Relaxed structures: NiSi

The outermost plane of Si on both faces of a (100) film of NiSi was replaced by Al or Ge. The film has 16 atoms in its cell. They relaxed, at the in-plane lattice that an earlier step gave it.

A (100) film of NiSi, about 10 Å thick, relaxed in LDA (VASP):
16
Lattice="3.3542 0 0 0 5.4718 0 0 0 22.3945" pbc="T T F"
Si 2.516 4.951 6.62
Ni 2.516 1.685 7.381
Ni 0.839 3.717 7.497
Si 0.839 0.529 8.238
Si 2.516 3.21 9.034
Ni 2.516 1.026 9.887
Ni 0.839 4.49 9.973
Si 0.839 2.277 10.827
Si 2.516 5.013 11.568
Ni 2.516 1.754 12.421
Ni 0.839 3.762 12.508
Si 0.839 0.475 13.361
Si 2.516 3.265 14.156
Ni 2.516 0.982 14.898
Ni 0.839 4.421 15.014
Si 0.839 2.215 15.774

A (100) film of NiSi, about 10 Å thick, with Al for the outermost Si, relaxed in LDA (VASP):
16
Lattice="3.3542 0 0 0 5.4718 0 0 0 22.1566" pbc="T T F"
Al 2.516 4.83 6.422
Ni 2.516 1.743 7.253
Ni 0.839 3.619 7.464
Si 0.839 0.545 8.081
Si 2.516 3.245 8.944
Ni 2.516 1.068 9.761
Ni 0.839 4.533 9.845
Si 0.839 2.304 10.722
Si 2.516 5.04 11.435
Ni 2.516 1.798 12.311
Ni 0.839 3.804 12.395
Si 0.839 0.509 13.212
Si 2.516 3.281 14.075
Ni 2.516 0.883 14.693
Ni 0.839 4.479 14.904
Al 0.839 2.094 15.734

A (100) film of NiSi, about 10 Å thick, with Ge for the outermost Si, relaxed in LDA (VASP):
16
Lattice="3.3542 0 0 0 5.4718 0 0 0 22.1566" pbc="T T F"
Ge 2.516 4.93 6.32
Ni 2.516 1.704 7.284
Ni 0.839 3.663 7.405
Si 0.839 0.501 8.11
Si 2.516 3.242 8.919
Ni 2.516 1.044 9.759
Ni 0.839 4.509 9.877
Si 0.839 2.295 10.705
Si 2.516 5.03 11.452
Ni 2.516 1.773 12.279
Ni 0.839 3.78 12.398
Si 0.839 0.506 13.238
Si 2.516 3.237 14.046
Ni 2.516 0.927 14.751
Ni 0.839 4.44 14.873
Ge 0.839 2.194 15.836
